Relaxed structures: Nb4SiTe4

In a sheet of Nb4SiTe4, every Te atom was replaced by S or Se. Each began in the structure of Nb4SiTe4, and the atoms and the in-plane lattice relaxed within its symmetry.

A sheet of Nb4SiTe4, relaxed in PBEsol (Quantum ESPRESSO):
18
Lattice="10.3853 0 0 0 4.8148 0 0 0 20.6086" pbc="T T F"
Te 9.202 0 6.552
Te 1.82 2.407 6.82
Nb 9.688 2.407 8.104
Nb 1.061 0 8.255
Te 6.886 2.407 8.494
Te 3.752 0 9.125
Nb 8.338 0 9.24
Nb 2.204 2.407 9.612
Si 0 1.204 10.304
Si 0 3.611 10.304
Nb 8.182 2.407 10.997
Nb 2.047 0 11.368
Te 6.633 0 11.483
Te 3.499 2.407 12.115
Nb 9.324 0 12.353
Nb 0.697 2.407 12.505
Te 8.565 2.407 13.789
Te 1.183 0 14.057

A sheet of Nb4SiTe4, relaxed in AM05 (SIESTA):
18
Lattice="10.7776 0 0 0 4.8274 0 0 0 20.6086" pbc="T T F"
Te 9.587 0 6.536
Te 1.825 2.414 6.801
Nb 10.08 2.414 8.101
Nb 1.065 0 8.253
Te 7.267 2.414 8.484
Te 3.77 0 9.117
Nb 8.726 0 9.239
Nb 2.206 2.414 9.609
Si 0 1.207 10.304
Si 0 3.62 10.304
Nb 8.572 2.414 11
Nb 2.051 0 11.369
Te 7.008 0 11.491
Te 3.51 2.414 12.125
Nb 9.713 0 12.356
Nb 0.698 2.414 12.508
Te 8.953 2.414 13.808
Te 1.191 0 14.072

A sheet of Nb4SiS4, relaxed in PBEsol (Quantum ESPRESSO):
18
Lattice="9.381 0 0 0 4.5866 0 0 0 20.1669" pbc="T T F"
S 8.1 0 6.78
S 1.431 2.293 6.842
Nb 8.549 2.293 7.936
Nb 0.929 0 7.975
S 6.14 2.293 8.653
S 3.301 0 8.801
Nb 7.273 0 9.154
Nb 2.148 2.293 9.252
Si 0 1.147 10.083
Si 0 3.44 10.083
Nb 7.233 2.293 10.915
Nb 2.108 0 11.013
S 6.08 0 11.365
S 3.241 2.293 11.514
Nb 8.452 0 12.191
Nb 0.832 2.293 12.231
S 7.95 2.293 13.325
S 1.281 0 13.387

A sheet of Nb4SiS4, relaxed in AM05 (SIESTA):
18
Lattice="9.9001 0 0 0 4.5904 0 0 0 20.1669" pbc="T T F"
S 8.574 0 6.787
S 1.394 2.295 6.815
Nb 9.041 2.295 7.947
Nb 0.903 0 7.965
S 6.633 2.295 8.689
S 3.295 0 8.758
Nb 7.782 0 9.18
Nb 2.137 2.295 9.225
Si 0 1.148 10.083
Si 0 3.443 10.083
Nb 7.764 2.295 10.942
Nb 2.118 0 10.986
S 6.605 0 11.409
S 3.267 2.295 11.478
Nb 8.998 0 12.202
Nb 0.859 2.295 12.22
S 1.326 0 13.38
S 8.506 2.295 13.352

A sheet of Nb4SiSe4, relaxed in PBEsol (Quantum ESPRESSO):
18
Lattice="9.8195 0 0 0 4.6768 0 0 0 20.3286" pbc="T T F"
Se 8.553 0 6.692
Se 1.561 2.338 6.815
Nb 9.03 2.338 7.999
Nb 0.973 0 8.075
Se 6.466 2.338 8.605
Se 3.472 0 8.897
Nb 7.73 0 9.193
Nb 2.165 2.338 9.377
Si 0 1.169 10.164
Si 0 3.508 10.164
Nb 7.654 2.338 10.951
Nb 2.09 0 11.136
Se 6.347 0 11.432
Se 3.354 2.338 11.724
Nb 8.847 0 12.254
Nb 0.789 2.338 12.33
Se 8.259 2.338 13.514
Se 1.267 0 13.636

A sheet of Nb4SiSe4, relaxed in AM05 (SIESTA):
18
Lattice="10.3868 0 0 0 4.6916 0 0 0 20.3286" pbc="T T F"
Se 9.111 0 6.664
Se 1.573 2.346 6.787
Nb 9.598 2.346 8
Nb 0.973 0 8.076
Se 7.009 2.346 8.592
Se 3.5 0 8.888
Nb 8.298 0 9.192
Nb 2.165 2.346 9.375
Si 0 1.173 10.164
Si 0 3.519 10.164
Nb 8.222 2.346 10.953
Nb 2.089 0 11.137
Se 6.886 0 11.441
Se 3.378 2.346 11.737
Nb 9.414 0 12.253
Nb 0.789 2.346 12.329
Se 8.813 2.346 13.542
Se 1.276 0 13.665

A sheet of Nb4SiSe4, held on the lattice of Nb4SiTe4, relaxed in PBEsol (Quantum ESPRESSO):
18
Lattice="10.4075 0 0 0 4.815 0 0 0 20.6086" pbc="T T F"
Se 8.999 0 6.906
Se 1.407 2.408 6.905
Nb 0.879 0 8.186
Nb 9.527 2.408 8.186
Se 3.407 0 8.897
Se 7 2.408 8.898
Nb 8.286 0 9.428
Nb 2.121 2.408 9.427
Si 0 1.204 10.304
Si 0 3.611 10.304
Nb 2.121 0 11.181
Nb 8.286 2.408 11.181
Se 7.001 0 11.712
Se 3.407 2.408 11.711
Nb 9.528 0 12.423
Nb 0.88 2.408 12.423
Se 1.408 0 13.703
Se 9 2.408 13.703

A sheet of Nb4SiSe4, held on the lattice of Nb4SiTe4, relaxed in AM05 (SIESTA):
18
Lattice="10.8278 0 0 0 4.8272 0 0 0 20.6086" pbc="T T F"
Se 9.408 0 6.876
Se 1.42 2.414 6.876
Nb 0.878 0 8.185
Nb 9.95 2.414 8.186
Se 3.429 0 8.884
Se 7.399 2.414 8.884
Nb 8.708 0 9.427
Nb 2.119 2.414 9.427
Si 0 1.207 10.304
Si 0 3.62 10.304
Nb 2.12 0 11.182
Nb 8.708 2.414 11.182
Se 7.399 0 11.725
Se 3.429 2.414 11.724
Nb 9.95 0 12.423
Nb 0.878 2.414 12.423
Se 1.42 0 13.732
Se 9.408 2.414 13.732
